Relaxed structures: HfMoGe

Films of HfMoGe with (001) faces were cut to different thicknesses. Each has the bulk's composition, and bare surfaces. The in-plane lattice was held at the bulk's, and all atoms relaxed.

HfMoGe (Pnma), relaxed in r2SCAN+D3(BJ):
{"group": "Pnma", "cell": {"a": 6.957, "b": 3.51, "c": 8.281}, "sites": [["Ge", "4c", 0.2488, 0.75, 0.6383], ["Hf", "4c", 0.0491, 0.25, 0.8333], ["Mo", "4c", 0.1312, 0.25, 0.438]]}

The (001) surface of HfMoGe (Pnma), 4.1 Å film, relaxed in r2SCAN:
6
Lattice="6.9837 0 0 0 3.5292 0 0 0 15.7545" pbc="T T F"
Ge 5.246 2.647 6.568
Hf 0.414 0.882 6.687
Mo 2.569 2.647 7.488
Mo 4.415 0.882 8.267
Hf 6.569 2.647 9.067
Ge 1.738 0.882 9.187

The (001) surface of HfMoGe (Pnma), 4.1 Å film, relaxed in PBEsol:
6
Lattice="6.9518 0 0 0 3.4959 0 0 0 15.7545" pbc="T T F"
Ge 5.2 2.622 6.553
Hf 0.42 0.874 6.712
Mo 2.557 2.622 7.486
Mo 4.394 0.874 8.269
Hf 6.531 2.622 9.042
Ge 1.752 0.874 9.201

The (001) surface of HfMoGe (Pnma), 4.1 Å film, relaxed in r2SCAN+D3(BJ):
6
Lattice="6.9578 0 0 0 3.5099 0 0 0 15.7545" pbc="T T F"
Ge 5.225 2.632 6.561
Hf 0.417 0.877 6.683
Mo 2.559 2.632 7.485
Mo 4.399 0.877 8.27
Hf 6.541 2.632 9.072
Ge 1.733 0.877 9.193

The (001) surface of HfMoGe (Pnma), 8.3 Å film, relaxed in r2SCAN:
12
Lattice="6.9837 0 0 0 3.5292 0 0 0 19.8894" pbc="T T F"
Ge 5.228 2.647 6.625
Hf 0.391 0.882 6.68
Mo 2.556 2.647 7.418
Mo 4.391 0.882 8.322
Ge 1.745 0.882 9.07
Hf 6.64 2.647 9.265
Hf 3.149 2.647 10.624
Ge 5.236 0.882 10.82
Mo 0.899 0.882 11.567
Mo 6.048 2.647 12.471
Hf 3.883 0.882 13.21
Ge 1.736 2.647 13.265

The (001) surface of HfMoGe (Pnma), 8.3 Å film, relaxed in PBEsol:
12
Lattice="6.9518 0 0 0 3.4959 0 0 0 19.8894" pbc="T T F"
Ge 5.202 2.622 6.623
Hf 0.402 0.874 6.703
Mo 2.546 2.622 7.433
Mo 4.356 0.874 8.33
Ge 1.736 0.874 9.088
Hf 6.612 2.622 9.256
Hf 3.136 2.622 10.633
Ge 5.212 0.874 10.801
Mo 0.88 0.874 11.56
Mo 6.022 2.622 12.457
Hf 3.878 0.874 13.186
Ge 1.726 2.622 13.266

The (001) surface of HfMoGe (Pnma), 8.3 Å film, relaxed in r2SCAN+D3(BJ):
12
Lattice="6.9578 0 0 0 3.5099 0 0 0 19.8894" pbc="T T F"
Ge 5.204 2.632 6.62
Hf 0.39 0.877 6.677
Mo 2.548 2.632 7.416
Mo 4.377 0.877 8.327
Ge 1.739 0.877 9.068
Hf 6.615 2.632 9.262
Hf 3.136 2.632 10.627
Ge 5.218 0.877 10.821
Mo 0.898 0.877 11.562
Mo 6.027 2.632 12.474
Hf 3.869 0.877 13.212
Ge 1.725 2.632 13.269

The (001) surface of HfMoGe (Pnma), 12.4 Å film, relaxed in r2SCAN:
18
Lattice="6.9837 0 0 0 3.5292 0 0 0 24.0242" pbc="T T F"
Hf 0.407 0.882 6.648
Ge 5.233 2.647 6.611
Mo 2.586 2.647 7.406
Mo 4.403 0.882 8.329
Ge 1.756 0.882 9.033
Hf 6.654 2.647 9.222
Hf 3.151 2.647 10.61
Ge 5.256 0.882 10.838
Mo 0.919 0.882 11.515
Mo 6.065 2.647 12.509
Ge 1.727 2.647 13.186
Hf 3.833 0.882 13.414
Hf 0.33 0.882 14.802
Ge 5.228 2.647 14.991
Mo 2.581 2.647 15.696
Mo 4.398 0.882 16.618
Ge 1.75 0.882 17.413
Hf 6.576 2.647 17.376

The (001) surface of HfMoGe (Pnma), 12.4 Å film, relaxed in PBEsol:
18
Lattice="6.9518 0 0 0 3.4959 0 0 0 24.0242" pbc="T T F"
Ge 5.216 2.622 6.624
Hf 0.424 0.874 6.683
Mo 2.583 2.622 7.431
Mo 4.38 0.874 8.349
Ge 1.753 0.874 9.059
Hf 6.629 2.622 9.234
Hf 3.142 2.622 10.629
Ge 5.234 0.874 10.839
Mo 0.91 0.874 11.514
Mo 6.042 2.622 12.51
Ge 1.718 2.622 13.185
Hf 3.81 0.874 13.396
Hf 0.323 0.874 14.79
Ge 5.198 2.622 14.965
Mo 2.572 2.622 15.675
Mo 4.369 0.874 16.593
Hf 6.528 2.622 17.341
Ge 1.736 0.874 17.4

The (001) surface of HfMoGe (Pnma), 12.4 Å film, relaxed in r2SCAN+D3(BJ):
18
Lattice="6.9578 0 0 0 3.5099 0 0 0 24.0242" pbc="T T F"
Ge 5.212 2.632 6.615
Hf 0.408 0.877 6.654
Mo 2.577 2.632 7.41
Mo 4.39 0.877 8.339
Ge 1.75 0.877 9.04
Hf 6.629 2.632 9.229
Hf 3.14 2.632 10.617
Ge 5.236 0.877 10.843
Mo 0.916 0.877 11.513
Mo 6.042 2.632 12.511
Ge 1.722 2.632 13.181
Hf 3.818 0.877 13.407
Hf 0.329 0.877 14.795
Ge 5.207 2.632 14.985
Mo 2.568 2.632 15.685
Mo 4.381 0.877 16.614
Ge 1.746 0.877 17.409
Hf 6.55 2.632 17.371

The (001) surface of HfMoGe (Pnma), 16.5 Å film, relaxed in r2SCAN:
24
Lattice="6.9837 0 0 0 3.5292 0 0 0 28.1591" pbc="T T F"
Hf 0.395 0.882 6.639
Ge 5.222 2.647 6.597
Mo 2.574 2.647 7.396
Mo 4.395 0.882 8.318
Ge 1.747 0.882 9.025
Hf 6.641 2.647 9.214
Hf 3.15 2.647 10.597
Ge 5.248 0.882 10.829
Mo 0.905 0.882 11.505
Mo 6.062 2.647 12.509
Ge 1.733 2.647 13.153
Hf 3.83 0.882 13.381
Hf 0.338 0.882 14.778
Ge 5.225 2.647 15.006
Mo 2.571 2.647 15.65
Mo 4.397 0.882 16.654
Ge 1.756 0.882 17.331
Hf 6.641 2.647 17.562
Hf 3.149 2.647 18.945
Ge 5.239 0.882 19.134
Mo 0.903 0.882 19.842
Mo 6.066 2.647 20.763
Hf 3.887 0.882 21.52
Ge 1.73 2.647 21.562

The (001) surface of HfMoGe (Pnma), 16.5 Å film, relaxed in PBEsol:
24
Lattice="6.9518 0 0 0 3.4959 0 0 0 28.1591" pbc="T T F"
Ge 5.2 2.622 6.621
Hf 0.408 0.874 6.683
Mo 2.569 2.622 7.432
Mo 4.367 0.874 8.349
Ge 1.741 0.874 9.062
Hf 6.612 2.622 9.235
Hf 3.137 2.622 10.626
Ge 5.224 0.874 10.841
Mo 0.892 0.874 11.516
Mo 6.035 2.622 12.522
Ge 1.721 2.622 13.161
Hf 3.806 0.874 13.383
Hf 0.33 0.874 14.776
Ge 5.197 2.622 14.998
Mo 2.559 2.622 15.637
Mo 4.368 0.874 16.643
Ge 1.748 0.874 17.318
Hf 6.613 2.622 17.533
Hf 3.136 2.622 18.925
Ge 5.216 0.874 19.097
Mo 0.891 0.874 19.81
Mo 6.045 2.622 20.727
Hf 3.884 0.874 21.476
Ge 1.724 2.622 21.538

The (001) surface of HfMoGe (Pnma), 16.5 Å film, relaxed in r2SCAN+D3(BJ):
24
Lattice="6.9578 0 0 0 3.5099 0 0 0 28.1591" pbc="T T F"
Ge 5.2 2.632 6.609
Hf 0.396 0.877 6.651
Mo 2.566 2.632 7.408
Mo 4.381 0.877 8.335
Ge 1.742 0.877 9.038
Hf 6.616 2.632 9.227
Hf 3.138 2.632 10.612
Ge 5.227 0.877 10.84
Mo 0.902 0.877 11.51
Mo 6.038 2.632 12.517
Ge 1.726 2.632 13.156
Hf 3.814 0.877 13.383
Hf 0.335 0.877 14.776
Ge 5.205 2.632 15.003
Mo 2.559 2.632 15.642
Mo 4.381 0.877 16.649
Ge 1.749 0.877 17.319
Hf 6.617 2.632 17.547
Hf 3.137 2.632 18.932
Ge 5.221 0.877 19.121
Mo 0.902 0.877 19.824
Mo 6.044 2.632 20.752
Hf 3.875 0.877 21.508
Ge 1.721 2.632 21.551
